Relaxed structures: PtSiCSn

Biaxial strain was applied to PtSiCSn in the (0001) plane. Positive strain is tensile. Indices refer to the conventional cell of the ordered crystal (P3m1). The atoms and the rest of the lattice relaxed, so that the only stress is the imposed one.

PtSiCSn (P3m1), relaxed in optB88-vdW (SIESTA):
{"group": "P3m1", "cell": {"a": 3.321, "c": 14.161}, "sites": [["C", "1b", "1/3", "2/3", 0.8937], ["C", "1c", "2/3", "1/3", 0.7205], ["Pt", "1b", "1/3", "2/3", 0.4271], ["Pt", "1c", "2/3", "1/3", 0.1599], ["Si", "1b", "1/3", "2/3", 0.2589], ["Si", "1b", "1/3", "2/3", 0.7623], ["Sn", "1c", "2/3", "1/3", 0.5612], ["Sn", "1c", "2/3", "1/3", 0.9664]]}

PtSiCSn (P3m1), -0.75% biaxial strain in the (0001) plane, relaxed in rev-vdW-DF2 (VASP):
{"group": "P3m1", "cell": {"a": 3.24, "c": 14.145}, "sites": [["C", "1b", "1/3", "2/3", 0.8923], ["C", "1c", "2/3", "1/3", 0.7201], ["Pt", "1b", "1/3", "2/3", 0.4266], ["Pt", "1c", "2/3", "1/3", 0.1583], ["Si", "1b", "1/3", "2/3", 0.2599], ["Si", "1b", "1/3", "2/3", 0.7623], ["Sn", "1c", "2/3", "1/3", 0.5632], ["Sn", "1c", "2/3", "1/3", 0.9672]]}

PtSiCSn (P3m1), -0.75% biaxial strain in the (0001) plane, relaxed in optB88-vdW (SIESTA):
{"group": "P3m1", "cell": {"a": 3.297, "c": 14.226}, "sites": [["C", "1b", "1/3", "2/3", 0.8931], ["C", "1c", "2/3", "1/3", 0.7205], ["Pt", "1b", "1/3", "2/3", 0.4264], ["Pt", "1c", "2/3", "1/3", 0.1595], ["Si", "1b", "1/3", "2/3", 0.2593], ["Si", "1b", "1/3", "2/3", 0.7623], ["Sn", "1c", "2/3", "1/3", 0.562], ["Sn", "1c", "2/3", "1/3", 0.9669]]}

PtSiCSn (P3m1), +0.75% biaxial strain in the (0001) plane, relaxed in rev-vdW-DF2 (VASP):
{"group": "P3m1", "cell": {"a": 3.289, "c": 14.031}, "sites": [["C", "1b", "1/3", "2/3", 0.8934], ["C", "1c", "2/3", "1/3", 0.7201], ["Pt", "1b", "1/3", "2/3", 0.4278], ["Pt", "1c", "2/3", "1/3", 0.1591], ["Si", "1b", "1/3", "2/3", 0.2593], ["Si", "1b", "1/3", "2/3", 0.7622], ["Sn", "1c", "2/3", "1/3", 0.5619], ["Sn", "1c", "2/3", "1/3", 0.9662]]}

PtSiCSn (P3m1), +0.75% biaxial strain in the (0001) plane, relaxed in optB88-vdW (SIESTA):
{"group": "P3m1", "cell": {"a": 3.347, "c": 14.089}, "sites": [["C", "1b", "1/3", "2/3", 0.8945], ["C", "1c", "2/3", "1/3", 0.7205], ["Pt", "1b", "1/3", "2/3", 0.4276], ["Pt", "1c", "2/3", "1/3", 0.1604], ["Si", "1b", "1/3", "2/3", 0.2584], ["Si", "1b", "1/3", "2/3", 0.7623], ["Sn", "1c", "2/3", "1/3", 0.5604], ["Sn", "1c", "2/3", "1/3", 0.9657]]}

PtSiCSn (P3m1), +1.5% biaxial strain in the (0001) plane, relaxed in rev-vdW-DF2 (VASP):
{"group": "P3m1", "cell": {"a": 3.314, "c": 13.968}, "sites": [["C", "1b", "1/3", "2/3", 0.8942], ["C", "1c", "2/3", "1/3", 0.7202], ["Pt", "1b", "1/3", "2/3", 0.4283], ["Pt", "1c", "2/3", "1/3", 0.1595], ["Si", "1b", "1/3", "2/3", 0.2589], ["Si", "1b", "1/3", "2/3", 0.7622], ["Sn", "1c", "2/3", "1/3", 0.5612], ["Sn", "1c", "2/3", "1/3", 0.9655]]}

PtSiCSn (P3m1), +1.5% biaxial strain in the (0001) plane, relaxed in optB88-vdW (SIESTA):
{"group": "P3m1", "cell": {"a": 3.372, "c": 14.017}, "sites": [["C", "1b", "1/3", "2/3", 0.8954], ["C", "1c", "2/3", "1/3", 0.7205], ["Pt", "1b", "1/3", "2/3", 0.4281], ["Pt", "1c", "2/3", "1/3", 0.1609], ["Si", "1b", "1/3", "2/3", 0.2579], ["Si", "1b", "1/3", "2/3", 0.7624], ["Sn", "1c", "2/3", "1/3", 0.5596], ["Sn", "1c", "2/3", "1/3", 0.9652]]}

PtSiCSn (P3m1), +1.5% biaxial strain in the (0001) plane, other dimensions held, relaxed in rev-vdW-DF2 (VASP):
{"group": "P3m1", "cell": {"a": 3.314, "c": 14.09}, "sites": [["C", "1b", "1/3", "2/3", 0.8935], ["C", "1c", "2/3", "1/3", 0.7201], ["Pt", "1b", "1/3", "2/3", 0.4281], ["Pt", "1c", "2/3", "1/3", 0.1599], ["Si", "1b", "1/3", "2/3", 0.2591], ["Si", "1b", "1/3", "2/3", 0.7622], ["Sn", "1c", "2/3", "1/3", 0.5613], ["Sn", "1c", "2/3", "1/3", 0.9658]]}

PtSiCSn (P3m1), +1.5% biaxial strain in the (0001) plane, other dimensions held, relaxed in optB88-vdW (SIESTA):
{"group": "P3m1", "cell": {"a": 3.372, "c": 14.16}, "sites": [["C", "1b", "1/3", "2/3", 0.8946], ["C", "1c", "2/3", "1/3", 0.7205], ["Pt", "1b", "1/3", "2/3", 0.4279], ["Pt", "1c", "2/3", "1/3", 0.1612], ["Si", "1b", "1/3", "2/3", 0.2582], ["Si", "1b", "1/3", "2/3", 0.7624], ["Sn", "1c", "2/3", "1/3", 0.5598], ["Sn", "1c", "2/3", "1/3", 0.9654]]}
